Relaxed structures: Ag4Al3

Films of Ag4Al3 with (11-20) faces were cut to different thicknesses. Each has the bulk's composition, and bare surfaces. Indices refer to the conventional cell of the ordered crystal (R3m). On the cubic axes of the simpler crystal in which Al and Ag aren't told apart, (11-20) is of the type {110}. The in-plane lattice was held at the bulk's, and all atoms relaxed.

Ag4Al3 (R3m), relaxed in r2SCAN:
{"group": "R3m", "cell": {"a": 2.92, "c": 47.228}, "sites": [["Ag", "3a", 0, 0, 0.0004], ["Ag", "3a", 0, 0, 0.4342], ["Ag", "3a", 0, 0, 0.7172], ["Ag", "3a", 0, 0, 0.8607], ["Al", "3a", 0, 0, 0.1469], ["Al", "3a", 0, 0, 0.288], ["Al", "3a", 0, 0, 0.5741]]}

Ag4Al3 (R3m), relaxed in PBEsol:
{"group": "R3m", "cell": {"a": 2.911, "c": 46.662}, "sites": [["Ag", "3a", 0, 0, 0.0008], ["Ag", "3a", 0, 0, 0.434], ["Ag", "3a", 0, 0, 0.7173], ["Ag", "3a", 0, 0, 0.8603], ["Al", "3a", 0, 0, 0.1465], ["Al", "3a", 0, 0, 0.2886], ["Al", "3a", 0, 0, 0.5738]]}

Ag4Al3 (R3m), relaxed in r2SCAN+D3(BJ):
{"group": "R3m", "cell": {"a": 2.898, "c": 46.932}, "sites": [["Ag", "3a", 0, 0, 0.0004], ["Ag", "3a", 0, 0, 0.4341], ["Ag", "3a", 0, 0, 0.7172], ["Ag", "3a", 0, 0, 0.8606], ["Al", "3a", 0, 0, 0.1469], ["Al", "3a", 0, 0, 0.288], ["Al", "3a", 0, 0, 0.5742]]}

The (11-20) surface of Ag4Al3 (R3m), 4.4 Å film, relaxed in r2SCAN:
21
Lattice="15.8266 0.0152 0 -0.5436 5.0285 0 0 0 15.9118" pbc="T T F"
Al 11.386 0.414 6.537
Ag 9.024 1.724 6.492
Ag 15.508 2.895 6.537
Al 6.677 3.013 6.489
Al 13.156 4.213 6.542
Ag 4.383 4.399 6.506
Ag 2.285 1.11 6.569
Ag 15.762 0.359 7.956
Al 6.947 0.534 7.956
Al 13.469 1.688 7.956
Ag 4.622 1.899 7.956
Al 11.078 2.915 7.956
Ag 2.037 3.632 7.956
Ag 8.744 4.229 7.956
Ag 2.285 1.11 9.343
Al 11.386 0.414 9.375
Ag 9.024 1.724 9.42
Ag 15.508 2.895 9.375
Al 6.677 3.013 9.423
Al 13.156 4.213 9.37
Ag 4.383 4.399 9.406

The (11-20) surface of Ag4Al3 (R3m), 4.4 Å film, relaxed in PBEsol:
21
Lattice="15.6444 0.0005 0 -0.542 5.0135 0 0 0 15.9118" pbc="T T F"
Al 11.244 0.39 6.527
Ag 8.909 1.732 6.511
Al 6.583 3.045 6.468
Al 13.025 4.145 6.529
Ag 4.313 4.442 6.532
Ag 2.262 1.099 6.588
Ag -0.3 2.8 6.554
Ag 15.602 0.274 7.956
Al 6.855 0.569 7.956
Al 13.335 1.631 7.956
Ag 4.562 1.955 7.956
Al 10.939 2.887 7.956
Ag 2.01 3.614 7.956
Ag 8.625 4.225 7.956
Ag 2.262 1.099 9.324
Al 11.244 0.39 9.385
Ag 8.909 1.732 9.401
Ag -0.3 2.8 9.358
Al 6.583 3.045 9.444
Al 13.025 4.145 9.383
Ag 4.313 4.442 9.38

The (11-20) surface of Ag4Al3 (R3m), 5.8 Å film, relaxed in r2SCAN:
28
Lattice="15.8266 0.0152 0 -0.5436 5.0285 0 0 0 17.3677" pbc="T T F"
Al 11.388 0.427 6.614
Ag 2.286 1.086 6.628
Ag 9.069 1.805 6.552
Ag 15.482 2.8 6.571
Al 13.213 4.212 6.591
Ag 4.312 4.366 6.596
Al 6.661 3.079 6.775
Al 6.947 0.578 7.696
Ag 8.765 4.313 7.839
Ag 15.784 0.287 7.855
Al 13.477 1.65 7.905
Ag 4.608 1.86 7.898
Al 11.114 2.969 7.879
Ag 1.983 3.59 7.909
Al 11.386 0.454 9.488
Ag 2.255 1.076 9.458
Ag 9.036 1.799 9.528
Ag 15.512 2.802 9.512
Al 13.205 4.164 9.463
Ag 4.336 4.374 9.469
Al 6.676 3.092 9.672
Al 6.933 0.565 10.593
Ag 2.014 3.6 10.74
Ag 15.754 0.286 10.796
Al 13.484 1.697 10.777
Ag 4.584 1.852 10.771
Al 11.116 2.942 10.754
Ag 8.797 4.32 10.815

The (11-20) surface of Ag4Al3 (R3m), 5.8 Å film, relaxed in PBEsol:
28
Lattice="15.6444 0.0005 0 -0.542 5.0135 0 0 0 17.3677" pbc="T T F"
Al 11.243 0.402 6.589
Ag 8.949 1.807 6.572
Ag 15.332 2.714 6.6
Al 13.08 4.14 6.571
Ag 4.247 4.415 6.617
Ag 2.259 1.082 6.652
Al 6.565 3.102 6.722
Al 6.853 0.61 7.73
Ag 8.643 4.305 7.847
Ag 15.618 0.204 7.865
Al 13.343 1.589 7.903
Ag 4.546 1.921 7.901
Al 10.973 2.937 7.888
Ag 1.966 3.578 7.923
Ag 2.237 1.072 9.445
Al 11.244 0.431 9.479
Ag 8.914 1.798 9.521
Ag 15.347 2.71 9.503
Al 13.072 4.096 9.465
Ag 4.275 4.427 9.466
Al 6.582 3.117 9.638
Al 6.836 0.596 10.645
Ag 1.988 3.589 10.716
Ag 15.603 0.207 10.768
Al 13.351 1.634 10.797
Ag 4.518 1.908 10.75
Al 10.972 2.909 10.779
Ag 8.678 4.314 10.796

The (11-20) surface of Ag4Al3 (R3m), 7.3 Å film, relaxed in r2SCAN:
35
Lattice="15.8266 0.0152 0 -0.5436 5.0285 0 0 0 18.8237" pbc="T T F"
Ag 9.027 1.788 6.478
Ag 15.511 2.712 6.524
Ag 4.34 4.493 6.521
Al 11.356 0.456 6.597
Ag 2.285 1.098 6.58
Al 6.652 3.111 6.586
Al 13.252 4.116 6.594
Ag 8.743 4.302 7.835
Ag -0.005 0.182 7.889
Al 6.925 0.631 7.876
Al 13.481 1.582 7.946
Ag 4.575 2 7.893
Al 11.1 2.938 7.905
Ag 2.026 3.602 7.918
Al 11.356 0.463 9.412
Ag 2.296 1.08 9.412
Ag 8.998 1.803 9.412
Ag -0.255 2.688 9.412
Al 6.64 3.15 9.412
Al 13.22 4.044 9.412
Ag 4.318 4.522 9.412
Ag -0.005 0.182 10.934
Al 6.925 0.631 10.947
Al 13.481 1.582 10.877
Ag 4.575 2 10.93
Al 11.1 2.938 10.919
Ag 2.026 3.602 10.906
Ag 8.743 4.302 10.988
Al 11.356 0.456 12.226
Ag 2.285 1.098 12.244
Al 6.652 3.111 12.238
Al 13.252 4.116 12.229
Ag 9.027 1.788 12.346
Ag 15.511 2.712 12.3
Ag 4.34 4.493 12.303

The (11-20) surface of Ag4Al3 (R3m), 7.3 Å film, relaxed in PBEsol:
35
Lattice="15.6444 0.0005 0 -0.542 5.0135 0 0 0 18.8237" pbc="T T F"
Ag 8.908 1.797 6.509
Al 6.552 3.129 6.548
Al 11.208 0.439 6.579
Ag 2.264 1.082 6.622
Ag -0.278 2.644 6.562
Al 13.126 4.056 6.572
Ag 4.261 4.511 6.555
Al 6.831 0.653 7.839
Ag 0.01 0.134 7.909
Al 13.35 1.537 7.924
Ag 4.522 2.032 7.911
Al 10.959 2.915 7.891
Ag 2 3.583 7.942
Ag 8.619 4.296 7.852
Al 11.21 0.441 9.412
Ag 2.275 1.072 9.412
Ag 8.881 1.804 9.412
Ag -0.251 2.629 9.412
Al 6.554 3.164 9.412
Al 13.088 3.996 9.412
Ag 4.267 4.546 9.412
Ag 0.01 0.134 10.914
Al 13.35 1.537 10.899
Ag 4.522 2.032 10.913
Al 10.959 2.915 10.933
Ag 2 3.583 10.882
Al 6.831 0.653 10.985
Ag 8.619 4.296 10.971
Al 11.208 0.439 12.245
Ag 2.264 1.082 12.202
Ag 8.908 1.797 12.315
Ag -0.278 2.644 12.262
Al 6.552 3.129 12.275
Al 13.126 4.056 12.251
Ag 4.261 4.511 12.268

The (11-20) surface of Ag4Al3 (R3m), 7.3 Å film, relaxed in r2SCAN+D3(BJ):
35
Lattice="15.7332 0.0182 0 -0.5394 4.9896 0 0 0 18.8237" pbc="T T F"
Ag 8.971 1.778 6.474
Ag 15.431 2.683 6.519
Ag 4.304 4.474 6.515
Al 11.288 0.445 6.588
Ag 2.273 1.088 6.572
Al 6.607 3.097 6.581
Al 13.181 4.083 6.584
Ag 0.004 0.172 7.897
Al 6.877 0.633 7.884
Ag 4.542 1.997 7.899
Al 11.036 2.911 7.917
Ag 2.015 3.576 7.922
Ag 8.69 4.271 7.851
Al 13.41 1.569 7.953
Al 11.292 0.455 9.412
Ag 2.283 1.074 9.412
Ag 8.939 1.787 9.412
Ag -0.246 2.663 9.412
Al 6.596 3.134 9.412
Al 13.149 4.014 9.412
Ag 4.289 4.497 9.412
Ag 0.004 0.172 10.926
Al 6.877 0.633 10.94
Al 13.41 1.569 10.871
Ag 4.542 1.997 10.925
Al 11.036 2.911 10.906
Ag 2.015 3.576 10.901
Ag 8.69 4.271 10.973
Al 11.288 0.445 12.235
Al 6.607 3.097 12.243
Al 13.181 4.083 12.239
Ag 2.273 1.088 12.252
Ag 8.971 1.778 12.349
Ag 15.431 2.683 12.305
Ag 4.304 4.474 12.309
